Relaxed structures: Zr6C5O

One point defect at a time was put into Zr6C5O: C vacancy (site 2 of 3); Zr vacancy (site 1 of 2). The perfect cell has 36 atoms. Its lattice was held, and the atoms relaxed.

A neutral C vacancy (site 2 of 3) in Zr6C5O (C2/m), 36-atom cell, relaxed in r2SCAN:
35
Lattice="-0.9497 -4.9788 -5.4169 -0.9497 4.9788 -5.4169 7.6743 0 -5.4162" pbc="T T T"
Zr 5.791 -3.295 -12.153
Zr 5.799 3.287 -12.169
Zr 5.729 0.01 -12.141
C 3.842 -3.302 -10.836
C 6.723 -1.659 -10.83
C 3.837 -0.011 -10.836
C 0.975 1.644 -10.834
Zr 4.775 -1.692 -9.497
Zr 2.009 0.059 -9.47
Zr 4.783 1.684 -9.514
Zr 1.906 3.288 -9.493
Zr 1.96 -3.37 -9.432
O 2.874 -4.95 -8.146
C 5.762 -3.309 -8.125
C 2.88 -1.662 -8.138
O 0.027 0.029 -8.104
O 5.762 -0.006 -8.125
C 2.881 1.649 -8.134
C 0.02 3.317 -8.112
C 5.762 3.311 -8.125
Zr 0.892 -4.92 -6.78
Zr 0.994 -1.691 -6.757
Zr 0.94 1.609 -6.818
Zr 3.93 3.284 -6.817
Zr 3.862 -3.281 -6.746
Zr 3.802 0.003 -6.731
C 4.801 -1.659 -5.419
C 1.925 0.014 -5.417
C -0.942 1.677 -5.414
C -0.937 4.968 -5.414
Zr -0.012 -3.281 -4.088
Zr 0.047 0.003 -4.102
Zr 5.796 0.01 -4.109
Zr -0.08 3.284 -4.017
C 0.969 1.649 -2.7

A neutral C vacancy (site 2 of 3) in Zr6C5O (C2/m), 36-atom cell, relaxed in PBEsol:
35
Lattice="-0.9432 -4.9355 -5.372 -0.9432 4.9355 -5.372 7.6075 0 -5.369" pbc="T T T"
Zr 5.734 -3.271 -12.052
Zr 5.742 3.265 -12.067
Zr 5.684 0.009 -12.045
C 3.805 -3.273 -10.746
C 6.663 -1.645 -10.739
C 3.801 -0.012 -10.744
C 0.964 1.63 -10.743
Zr 1.942 -3.343 -9.355
Zr 4.736 -1.671 -9.416
Zr 1.981 0.055 -9.388
Zr 4.744 1.665 -9.431
Zr 1.891 3.265 -9.412
O 2.847 -4.908 -8.076
C 5.711 -3.281 -8.056
C 2.853 -1.647 -8.07
O 5.711 -0.005 -8.055
C 2.853 1.635 -8.065
C 5.711 3.283 -8.056
C 0.018 -3.3 -8.049
O 0.024 0.028 -8.038
C 0.018 3.289 -8.045
Zr 0.929 1.593 -6.759
Zr 3.889 3.261 -6.757
Zr 0.89 -4.88 -6.726
Zr 3.824 -3.26 -6.691
Zr 0.98 -1.67 -6.702
Zr 3.776 0.003 -6.68
C 4.759 -1.645 -5.372
C 1.907 0.014 -5.371
C -0.934 1.663 -5.368
C -0.93 4.924 -5.37
Zr -0.01 -3.26 -4.051
Zr 0.038 0.003 -4.062
Zr 5.737 0.009 -4.066
Zr -0.074 3.261 -3.985

A neutral Zr vacancy (site 1 of 2) in Zr6C5O (C2/m), 36-atom cell, relaxed in r2SCAN:
35
Lattice="-0.9497 -4.9788 -5.4169 -0.9497 4.9788 -5.4169 7.6743 0 -5.4162" pbc="T T T"
C 5.771 0 -16.233
Zr 3.917 0 -14.884
O 1.967 0 -13.543
Zr 5.791 -3.23 -12.16
Zr 2.954 -1.666 -12.201
Zr 2.954 1.666 -12.201
Zr 5.791 3.23 -12.16
Zr -0.033 0 -12.138
C 3.855 -3.3 -10.857
C 3.855 3.3 -10.857
C 3.745 0 -10.792
Zr 4.811 -1.643 -9.556
Zr 4.811 1.643 -9.556
Zr 1.912 -3.277 -9.491
Zr 1.958 0 -9.508
Zr 1.912 3.277 -9.491
Zr -0.977 -1.659 -9.43
Zr -0.977 1.659 -9.43
C 5.705 -3.224 -8.194
O 0.138 0 -8.181
O 5.753 0 -8.181
C 5.705 3.224 -8.194
C 0.013 -3.305 -8.1
C 2.874 -1.665 -8.12
C 2.874 1.665 -8.12
C 0.013 3.305 -8.1
Zr 3.812 0 -6.75
Zr 0.953 -1.677 -6.737
Zr 0.953 1.677 -6.737
C 1.917 -3.312 -5.404
C -0.888 -1.748 -5.357
C 1.918 0 -5.415
C -0.888 1.748 -5.357
C 1.917 3.312 -5.404
Zr -0.008 0 -4.131

A neutral Zr vacancy (site 1 of 2) in Zr6C5O (C2/m), 36-atom cell, relaxed in PBEsol:
35
Lattice="-0.9432 -4.9355 -5.372 -0.9432 4.9355 -5.372 7.6075 0 -5.369" pbc="T T T"
C 5.718 0 -16.098
Zr 3.867 0 -14.76
O 1.939 0 -13.43
Zr 5.734 -3.219 -12.061
Zr 2.914 -1.65 -12.097
Zr 2.914 1.65 -12.097
Zr 5.734 3.219 -12.061
Zr -0.025 0 -12.046
C 3.819 -3.274 -10.761
C 3.819 3.274 -10.761
C 3.726 0 -10.708
Zr 4.769 -1.628 -9.471
Zr 4.769 1.628 -9.471
Zr 1.896 -3.258 -9.41
Zr -0.963 -1.638 -9.355
Zr 1.934 0 -9.424
Zr -0.963 1.638 -9.355
Zr 1.896 3.258 -9.41
C 5.661 -3.205 -8.117
C 2.85 -1.65 -8.052
O 0.122 0 -8.11
O 5.706 0 -8.098
C 2.85 1.65 -8.052
C 5.661 3.205 -8.117
C 0.01 -3.278 -8.037
C 0.01 3.278 -8.037
Zr 0.941 -1.657 -6.684
Zr 3.785 0 -6.697
Zr 0.941 1.657 -6.684
C 1.901 -3.284 -5.36
C 1.9 0 -5.369
C 1.901 3.284 -5.36
C -0.889 -1.724 -5.321
C -0.889 1.724 -5.321
Zr -0.009 0 -4.084
